Relaxed structures: In5GaP3Sb3

In In5GaP3Sb3, one Sb atom in 9 (site 1 of 3) was replaced by Se, Sn or Bi. All runs used one cell of 36 atoms, in which the atoms and the lattice relaxed.

Se substituting for Sb (site 1 of 3) in In5GaP3Sb3 (P3m1), 1 in 9, relaxed in r2SCAN (VASP):
{"group": "P31m", "cell": {"a": 7.553, "c": 21.27}, "sites": [["Ga", "1a", 0, 0, 0.3268], ["Ga", "2b", "1/3", "2/3", 0.3263], ["In", "1a", 0, 0, 0.8422], ["In", "2b", "1/3", "2/3", 0.8418], ["In", "3c", 0, 0.3277, 0.6556], ["In", "3c", 0, 0.3334, 0.1809], ["In", "3c", 0, 0.6646, 0.5007], ["In", "3c", 0, 0.6686, 0.9952], ["P", "1a", 0, 0, 0.2153], ["P", "2b", "1/3", "2/3", 0.215], ["P", "3c", 0, 0.3294, 0.5366], ["P", "3c", 0, 0.6669, 0.8742], ["Sb", "2b", "1/3", "2/3", 0.7087], ["Sb", "3c", 0, 0.3348, 0.0472], ["Sb", "3c", 0, 0.6658, 0.3676], ["Se", "1a", 0, 0, 0.7076]]}

Se substituting for Sb (site 1 of 3) in In5GaP3Sb3 (P3m1), 1 in 9, relaxed in PBEsol (VASP):
{"group": "P31m", "cell": {"a": 7.519, "c": 21.153}, "sites": [["Ga", "1a", 0, 0, 0.3272], ["Ga", "2b", "1/3", "2/3", 0.3264], ["In", "1a", 0, 0, 0.842], ["In", "2b", "1/3", "2/3", 0.8419], ["In", "3c", 0, 0.3271, 0.6557], ["In", "3c", 0, 0.3333, 0.181], ["In", "3c", 0, 0.6642, 0.501], ["In", "3c", 0, 0.6688, 0.995], ["P", "1a", 0, 0, 0.2152], ["P", "2b", "1/3", "2/3", 0.2147], ["P", "3c", 0, 0.3292, 0.5364], ["P", "3c", 0, 0.667, 0.874], ["Sb", "2b", "1/3", "2/3", 0.7088], ["Sb", "3c", 0, 0.3348, 0.0473], ["Sb", "3c", 0, 0.6656, 0.3677], ["Se", "1a", 0, 0, 0.708]]}

Sn substituting for Sb (site 1 of 3) in In5GaP3Sb3 (P3m1), 1 in 9, spin-polarized, relaxed in r2SCAN (VASP):
{"group": "P31m", "cell": {"a": 7.51, "c": 21.595}, "sites": [["Ga", "1a", 0, 0, 0.3263], ["Ga", "2b", "1/3", "2/3", 0.3263], ["In", "1a", 0, 0, 0.839], ["In", "2b", "1/3", "2/3", 0.8401], ["In", "3c", 0, 0.3265, 0.6539], ["In", "3c", 0, 0.3332, 0.181], ["In", "3c", 0, 0.6653, 0.9944], ["In", "3c", 0, 0.6677, 0.4997], ["P", "1a", 0, 0, 0.2166], ["P", "2b", "1/3", "2/3", 0.2165], ["P", "3c", 0, 0.3348, 0.5357], ["P", "3c", 0, 0.6661, 0.877], ["Sb", "2b", "1/3", "2/3", 0.7079], ["Sb", "3c", 0, 0.3324, 0.0493], ["Sb", "3c", 0, 0.6669, 0.3678], ["Sn", "1a", 0, 0, 0.7104]]}

Sn substituting for Sb (site 1 of 3) in In5GaP3Sb3 (P3m1), 1 in 9, spin-polarized, relaxed in PBEsol (VASP):
{"group": "P31m", "cell": {"a": 7.463, "c": 21.493}, "sites": [["Ga", "1a", 0, 0, 0.3264], ["Ga", "2b", "1/3", "2/3", 0.3266], ["In", "1a", 0, 0, 0.8387], ["In", "2b", "1/3", "2/3", 0.8395], ["In", "3c", 0, 0.3264, 0.6539], ["In", "3c", 0, 0.3333, 0.1812], ["In", "3c", 0, 0.665, 0.9938], ["In", "3c", 0, 0.6679, 0.5], ["P", "1a", 0, 0, 0.2166], ["P", "2b", "1/3", "2/3", 0.2166], ["P", "3c", 0, 0.3349, 0.5357], ["P", "3c", 0, 0.6663, 0.8765], ["Sb", "2b", "1/3", "2/3", 0.7077], ["Sb", "3c", 0, 0.3321, 0.0496], ["Sb", "3c", 0, 0.6669, 0.3682], ["Sn", "1a", 0, 0, 0.7103]]}

Bi substituting for Sb (site 1 of 3) in In5GaP3Sb3 (P3m1), 1 in 9, relaxed in r2SCAN (VASP):
{"group": "P31m", "cell": {"a": 7.545, "c": 21.499}, "sites": [["Bi", "1a", 0, 0, 0.7093], ["Ga", "1a", 0, 0, 0.3259], ["Ga", "2b", "1/3", "2/3", 0.3259], ["In", "1a", 0, 0, 0.8439], ["In", "2b", "1/3", "2/3", 0.841], ["In", "3c", 0, 0.3333, 0.1801], ["In", "3c", 0, 0.3386, 0.6537], ["In", "3c", 0, 0.6648, 0.9962], ["In", "3c", 0, 0.6669, 0.4992], ["P", "1a", 0, 0, 0.2159], ["P", "2b", "1/3", "2/3", 0.2159], ["P", "3c", 0, 0.3341, 0.5354], ["P", "3c", 0, 0.6654, 0.8773], ["Sb", "2b", "1/3", "2/3", 0.7086], ["Sb", "3c", 0, 0.3318, 0.0483], ["Sb", "3c", 0, 0.6669, 0.3672]]}

Bi substituting for Sb (site 1 of 3) in In5GaP3Sb3 (P3m1), 1 in 9, relaxed in PBEsol (VASP):
{"group": "P31m", "cell": {"a": 7.512, "c": 21.369}, "sites": [["Bi", "1a", 0, 0, 0.71], ["Ga", "1a", 0, 0, 0.3257], ["Ga", "2b", "1/3", "2/3", 0.3259], ["In", "1a", 0, 0, 0.8452], ["In", "2b", "1/3", "2/3", 0.8421], ["In", "3c", 0, 0.3333, 0.1808], ["In", "3c", 0, 0.3386, 0.6531], ["In", "3c", 0, 0.6652, 0.996], ["In", "3c", 0, 0.667, 0.499], ["P", "1a", 0, 0, 0.2154], ["P", "2b", "1/3", "2/3", 0.2155], ["P", "3c", 0, 0.3341, 0.5346], ["P", "3c", 0, 0.6654, 0.877], ["Sb", "2b", "1/3", "2/3", 0.7091], ["Sb", "3c", 0, 0.3322, 0.0487], ["Sb", "3c", 0, 0.6669, 0.3669]]}
